Trigonal CaZn2Si from first principles

CaZn2Si was built from CaCu2Si (R-3m) by replacing Cu by Zn.

The DFT code relaxed the cell in r2SCAN, with the DFT code's soft PAW datasets, plane waves to 500 eV, Gaussian smearing of 0.1 eV. A copy was also relaxed with the hybrid HSE06.

Computing times, on virtual CPUs of a shared Intel Xeon server
Method | k-points | One run
r2SCAN | 11×11×11 | 56 s on 1 CPU
r2SCAN+SOC | 11×11×11 | 1.7 min on 8 CPUs
HSE06 | 9×9×9 | 42 s on 6 CPUs
HSE12s | 9×9×9 | 45 s on 6 CPUs
One run is the wall time to compute the 4-atom cell from scratch, at fixed geometry with those k-points, plus any analysis of its bands, orbitals and charges, which differs between methods.

A machine-learned potential finds that this structure, once disturbed, distorts and gains at least 6 meV per atom. The plasma energy is the unscreened one, from the bands' slopes on the Fermi surface, which was sampled on a fine grid of its own, and not on the k-mesh. It is not the plasmon's energy, which is shifted by transitions between bands. Among metals that have been measured, Drude fits to optical data mostly come within 10% of such values for simple and noble metals. They are up to about 40% lower for transition metals and their compounds, and lower still for strongly correlated ones. The mean over directions is a root mean square. The product ρλ of resistivity and mean free path follows from the Fermi surface alone, which was sampled on a fine grid of its own, and not on the k-mesh. It assumes one mean free path λ for all electrons, and gives neither ρ nor λ by itself. The smaller it is, the less resistivity a thin film's or wire's surfaces add. As a guide to real films it is rough: among metals that have been measured, fits to resistivity against thickness match it for some, and are larger for most, at times tenfold. The mean over directions is a harmonic one. HSE06 tends to make a metal's bands too wide and its moments too large, so a GGA is often nearer to measurement.

The crystal is trigonal (R-3m). Its primitive cell in POSCAR format:
CaZn2Si
1.0
-4.1173 0 0
2.0587 -3.5657 0
2.0587 1.1886 5.4361
Si Ca Zn
1 1 2
Direct
0 0.5 0.5
0 0 0
0.4281 0.2141 0.6422
0.5719 0.7859 0.3578

Property | r2SCAN | HSE06
Formation energy (eV/atom) | −0.169 | −0.101
Volume per atom (Å³) | 19.95 | 20.66
Drude plasma energy (mean over directions), in eV | 5.26 | n/a
Resistivity times mean free path, ρλ (mean over directions), in 10⁻¹⁶ Ω m² | 13.4 | n/a

It has no band gap in r2SCAN. It has none in HSE06 or HSE12s either.

At 0 K, PBEsol in a DFT program finds no imaginary vibration at the zone centre.